Relaxed structures: GaAl3As4

In GaAl3As4, one Ga atom in 4 (site 1 of 2) was replaced by B or Ge. All runs used one cell of 32 atoms, in which the atoms and the lattice relaxed.

GaAl3As4 (Cm), relaxed in r2SCAN:
{"group": "Cm", "cell": {"a": 26.3, "b": 4.015, "c": 6.953, "beta": 95.05}, "sites": [["Al", "2a", 0.0001, 0.5, 0.4998], ["Al", "2a", 0.125, 0.5, 0.8751], ["Al", "2a", 0.1252, 0, 0.3752], ["Al", "2a", 0.2499, 0, 0.7492], ["Al", "2a", 0.3749, 0.5, 0.6243], ["Al", "2a", 0.5, 0.5, 0.0005], ["As", "2a", 0.0311, 0.5, 0.8439], ["As", "2a", 0.0314, 0, 0.3438], ["As", "2a", 0.1562, 0, 0.719], ["As", "2a", 0.1562, 0.5, 0.2187], ["As", "2a", 0.2812, 0.5, 0.5941], ["As", "2a", 0.2812, 0, 0.0932], ["As", "2a", 0.4062, 0.5, 0.9683], ["As", "2a", 0.4063, 0, 0.4692], ["Ga", "2a", 0.2501, 0.5, 0.2501], ["Ga", "2a", 0.3749, 0, 0.1255]]}

GaAl3As4 (Cm), relaxed in PBEsol:
{"group": "Cm", "cell": {"a": 26.271, "b": 4.012, "c": 6.949, "beta": 95.05}, "sites": [["Al", "2a", 0.0001, 0.5, 0.4998], ["Al", "2a", 0.125, 0.5, 0.8752], ["Al", "2a", 0.1253, 0, 0.3751], ["Al", "2a", 0.2499, 0, 0.7493], ["Al", "2a", 0.3749, 0.5, 0.6244], ["Al", "2a", 0.4999, 0.5, 0.0005], ["As", "2a", 0.031, 0.5, 0.844], ["As", "2a", 0.0314, 0, 0.3438], ["As", "2a", 0.1561, 0, 0.7191], ["As", "2a", 0.1564, 0.5, 0.2187], ["As", "2a", 0.2812, 0.5, 0.5936], ["As", "2a", 0.2813, 0, 0.0935], ["As", "2a", 0.406, 0.5, 0.9687], ["As", "2a", 0.4063, 0, 0.4688], ["Ga", "2a", 0.2502, 0.5, 0.2499], ["Ga", "2a", 0.3749, 0, 0.1255]]}

GaAl3As4 (Cm), relaxed in r2SCAN+D3(BJ)-ATM:
{"group": "Cm", "cell": {"a": 26.205, "b": 4.001, "c": 6.928, "beta": 95.05}, "sites": [["Al", "2a", 0.0001, 0.5, 0.4998], ["Al", "2a", 0.125, 0.5, 0.8751], ["Al", "2a", 0.1253, 0, 0.3752], ["Al", "2a", 0.2499, 0, 0.7492], ["Al", "2a", 0.3749, 0.5, 0.6243], ["Al", "2a", 0.5, 0.5, 0.0005], ["As", "2a", 0.0311, 0.5, 0.8439], ["As", "2a", 0.0314, 0, 0.3438], ["As", "2a", 0.1562, 0, 0.7191], ["As", "2a", 0.1562, 0.5, 0.2187], ["As", "2a", 0.2812, 0.5, 0.594], ["As", "2a", 0.2812, 0, 0.0932], ["As", "2a", 0.4062, 0.5, 0.9684], ["As", "2a", 0.4063, 0, 0.4692], ["Ga", "2a", 0.2502, 0.5, 0.2501], ["Ga", "2a", 0.3749, 0, 0.1255]]}

B substituting for Ga (site 1 of 2) in GaAl3As4 (Cm), 1 in 4, relaxed in r2SCAN:
32
Lattice="-0.6068 3.9762 6.8657 0.6068 3.9767 -6.866 -13.0268 -1.9883 0.0018" pbc="T T T"
Al -12.413 1.993 -6.855
As -11.746 2.01 -4.51
Al -9.303 2.022 -4.3
As -2.069 1.995 -3.639
As -5.528 3.976 -3.014
Al -3.089 3.972 -2.628
As -8.783 1.991 -1.925
Al -6.361 1.987 -1.725
As -12.152 3.962 -1.065
As -12.091 0.014 -1.038
Al -9.713 3.969 -0.852
Al -9.637 0.006 -0.81
As -2.421 0.004 -0.209
As -2.57 3.974 -0.222
Al -0.091 3.97 -0.002
As -5.865 1.801 0.734
As -5.859 6.152 0.735
Ga -3.417 1.945 0.882
Ga -3.402 6.009 0.889
As -8.81 0 1.524
As -9.086 3.975 1.5
B -6.676 0 1.715
Ga -6.659 3.976 1.719
As -12.384 1.968 2.337
Al -9.929 1.953 2.556
As -2.721 1.984 3.22
Al -13.32 -0.002 3.428
Al -13.253 3.979 3.438
As -6.045 3.977 4.079
Al -3.616 3.982 4.287
As -9.408 1.983 4.938
Al -6.975 1.99 5.14

B substituting for Ga (site 1 of 2) in GaAl3As4 (Cm), 1 in 4, relaxed in PBEsol:
32
Lattice="-0.6067 3.9705 6.859 0.6068 3.9715 -6.8596 -13.0097 -1.9856 0.0032" pbc="T T T"
As -11.722 2.01 -4.507
Al -9.282 2.025 -4.297
As -2.056 1.993 -3.636
As -5.525 3.97 -3.029
Al -3.09 3.965 -2.628
As -8.77 1.989 -1.922
Al -6.348 1.988 -1.72
As -12.142 3.952 -1.061
As -12.075 0.017 -1.032
Al -9.622 0.007 -0.802
Al -9.704 3.962 -0.849
As -2.42 0.004 -0.206
As -2.589 3.969 -0.22
Al -13.003 -1.98 0.012
Al -0.111 3.963 -0.004
As -5.863 1.788 0.741
As -5.856 6.154 0.742
Ga -3.42 1.939 0.885
Ga -3.403 6.004 0.893
As -8.778 0 1.524
As -9.071 3.969 1.5
B -6.662 0 1.713
Ga -6.647 3.971 1.716
As -12.365 1.963 2.329
Al -9.912 1.944 2.55
As -2.717 1.98 3.216
Al -13.301 -0.002 3.426
Al -13.223 3.974 3.436
As -6.036 3.972 4.074
Al -3.608 3.979 4.284
As -9.4 1.98 4.933
Al -6.964 1.984 5.138

B substituting for Ga (site 1 of 2) in GaAl3As4 (Cm), 1 in 4, relaxed in r2SCAN+D3(BJ)-ATM:
32
Lattice="-0.6047 3.9617 6.841 0.6047 3.9622 -6.8413 -12.9804 -1.981 0.0019" pbc="T T T"
Al -12.369 1.986 -6.83
As -11.703 2.003 -4.494
Al -9.269 2.015 -4.285
As -2.06 1.988 -3.626
As -5.508 3.961 -3.004
Al -3.079 3.957 -2.618
As -8.751 1.984 -1.918
Al -6.337 1.981 -1.718
As -12.109 3.947 -1.06
As -12.049 0.015 -1.033
Al -9.603 0.006 -0.806
Al -9.679 3.954 -0.849
As -2.412 0.004 -0.208
As -2.564 3.96 -0.221
Al -0.094 3.956 -0.002
As -5.844 1.794 0.731
As -5.838 6.129 0.732
Ga -3.405 1.938 0.879
Ga -3.39 5.987 0.887
As -8.779 0 1.519
As -9.053 3.96 1.495
B -6.652 0 1.709
Ga -6.633 3.962 1.711
As -12.34 1.961 2.328
Al -9.894 1.945 2.546
As -2.711 1.976 3.208
Al -13.272 -0.002 3.416
Al -13.204 3.965 3.426
As -6.024 3.963 4.064
Al -3.604 3.968 4.272
As -9.375 1.976 4.92
Al -6.949 1.982 5.122

Ge substituting for Ga (site 1 of 2) in GaAl3As4 (Cm), 1 in 4, spin-polarized, relaxed in r2SCAN:
32
Lattice="-0.6109 4.0267 6.9439 0.6112 4.0273 -6.9442 -13.153 -2.0139 -0.0013" pbc="T T T"
Al 0.612 4.027 -6.942
Ge -6.089 4.028 -5.207
As -11.934 2.013 -4.559
Al -9.484 2.007 -4.338
As -2.147 2.014 -3.685
As -5.502 4.027 -2.755
Al -3.05 4.027 -2.596
As -8.882 2.014 -1.954
Al -6.439 2.005 -1.748
As -12.24 -0.003 -1.088
As -12.239 4.029 -1.086
Al -9.791 -0.002 -0.88
Al -9.791 4.029 -0.872
As -2.452 0 -0.222
As -2.426 4.027 -0.215
Al -13.133 2.013 0.005
As -5.8 2.065 0.617
As -5.801 5.99 0.618
Ga -3.352 2.018 0.87
Ga -3.353 6.035 0.869
As -9.209 -0.001 1.511
As -9.186 4.027 1.515
Ga -6.742 4.027 1.745
As -12.538 2.013 2.39
Al -10.091 2.019 2.609
As -2.755 2.012 3.259
Al -13.454 0 3.47
Al -0.307 6.04 3.47
As -6.122 4.027 4.124
Al -3.674 4.027 4.334
As -9.487 2.012 4.991
Al -7.048 2.021 5.196

Ge substituting for Ga (site 1 of 2) in GaAl3As4 (Cm), 1 in 4, spin-polarized, relaxed in PBEsol:
32
Lattice="-0.6116 4.0134 6.9308 0.6115 4.0246 -6.9373 -13.125 -2.0093 0.0036" pbc="T T T"
Al -12.511 2.016 -6.929
As -11.901 2.015 -4.552
Al -9.457 2.003 -4.328
As -2.131 2.01 -3.68
Al -12.807 0.004 -3.464
As -5.494 4.013 -2.773
Al -3.037 4.018 -2.602
As -8.867 2.01 -1.948
Al -6.432 1.991 -1.756
As -12.215 0.001 -1.076
As -12.22 4.022 -1.085
Al -9.769 -0.003 -0.875
Al -9.776 4.019 -0.87
As -2.448 0 -0.218
As -2.441 4.022 -0.217
Al -13.116 2.013 0.005
As -5.788 2.06 0.612
As -5.795 5.996 0.629
Ga -3.342 2.011 0.869
Ga -3.345 6.031 0.873
As -9.171 -0.004 1.515
As -9.167 4.014 1.511
Ge -6.689 0.017 1.732
Ga -6.736 4.022 1.747
As -12.512 2.005 2.384
Al -10.069 2.014 2.608
As -2.748 2.004 3.25
Al -13.423 -0.003 3.468
As -6.103 4.009 4.112
Al -3.658 4.014 4.326
As -9.474 2 4.986
Al -7.041 2.018 5.188

Ge substituting for Ga (site 1 of 2) in GaAl3As4 (Cm), 1 in 4, spin-polarized, relaxed in r2SCAN+D3(BJ)-ATM:
32
Lattice="-0.6084 4.0118 6.9185 0.6086 4.0122 -6.9187 -13.1021 -2.0063 -0.0016" pbc="T T T"
Al 0.609 4.012 -6.916
Ge -6.064 4.013 -5.188
As -11.887 2.006 -4.543
Al -9.446 2 -4.323
As -2.138 2.007 -3.672
As -5.481 4.012 -2.746
Al -3.038 4.012 -2.587
As -8.848 2.007 -1.947
Al -6.416 1.997 -1.742
As -12.193 -0.003 -1.084
As -12.192 4.014 -1.083
Al -9.753 -0.002 -0.877
Al -9.753 4.014 -0.869
As -2.443 0 -0.221
As -2.418 4.012 -0.214
Al -13.082 2.005 0.005
As -5.779 2.057 0.615
As -5.779 5.968 0.615
Ga -3.339 2.01 0.867
Ga -3.34 6.013 0.866
As -9.169 -0.001 1.505
As -9.151 4.012 1.509
Ga -6.717 4.012 1.739
As -12.489 2.005 2.381
Al -10.05 2.011 2.599
As -2.744 2.005 3.247
Al -13.402 0 3.457
Al -0.305 6.018 3.457
As -6.098 4.012 4.109
Al -3.659 4.012 4.318
As -9.451 2.005 4.972
Al -7.021 2.014 5.177
